Relaxed structures: B2S2Te

In B2S2Te, one S atom in 12 was replaced by As or Sb. All runs used one cell of 30 atoms, in which the atoms and the lattice relaxed.

As substituting for S in B2S2Te (I41md), 1 in 12, spin-polarized, relaxed in PBE (VASP):
30
Lattice="4.4014 -0.0635 -4.4014 4.4556 0 4.4556 4.5225 -13.2621 -0.067" pbc="T T T"
B 7.93 -11.834 -3.474
S 7.688 -9.927 -3.233
B 5.614 -0.786 -3.149
Te 6.656 -13.212 -2.2
Te 6.687 -4.461 -2.232
B 7.623 -9.644 -1.275
B 3.222 -5.249 -1.332
S 5.663 -9.909 -1.208
S 5.66 -1.15 -1.205
B 7.604 -0.786 -1.159
S 3.473 -3.347 -1.062
S 7.893 -7.735 -1.024
B 5.429 -3.069 -0.974
B 5.394 -11.813 -0.938
B 9.851 -7.476 -0.94
Te 8.905 -11.015 0.007
Te 4.494 -6.608 -0.038
Te 8.84 -2.171 0.071
B 7.981 -7.45 0.93
B 3.57 -3.052 0.886
S 5.467 -12.084 1.016
S 9.935 -7.735 1.018
S 5.518 -3.347 0.982
As 3.319 -0.994 1.137
S 7.744 -5.538 1.168
B 5.788 -5.249 1.233
B 10.187 -9.644 1.288
Te 6.705 -8.807 2.206
S 5.715 -5.507 3.197
S 7.895 -12.084 3.444

Sb substituting for S in B2S2Te (I41md), 1 in 12, spin-polarized, relaxed in PBE (VASP):
30
Lattice="4.4235 -0.1131 -4.4235 4.4793 0 4.4793 4.6189 -13.4214 -0.1396" pbc="T T T"
B 7.994 -11.973 -3.515
S 7.761 -10.064 -3.282
B 5.559 -0.801 -3.141
Te 6.769 -4.569 -2.289
Te 6.713 -13.345 -2.234
B 3.302 -5.373 -1.404
S 5.731 -10.038 -1.252
B 7.695 -9.768 -1.325
S 5.715 -1.232 -1.236
S 7.982 -7.863 -1.07
S 3.552 -3.473 -1.119
B 7.62 -0.801 -1.079
B 5.442 -11.942 -0.963
B 9.948 -7.621 -0.99
B 5.509 -3.173 -1.029
Te 4.567 -6.728 -0.088
Te 9.006 -11.116 -0.047
Te 8.856 -2.207 0.102
B 3.66 -3.196 0.819
B 8.071 -7.574 0.887
S 5.599 -3.473 0.928
S 5.503 -12.212 0.999
S 10.029 -7.863 0.976
Sb 3.439 -0.921 1.04
S 7.841 -5.662 1.117
B 5.884 -5.373 1.177
B 10.284 -9.768 1.263
Te 6.78 -8.914 2.178
S 5.81 -5.609 3.149
S 7.96 -12.212 3.456
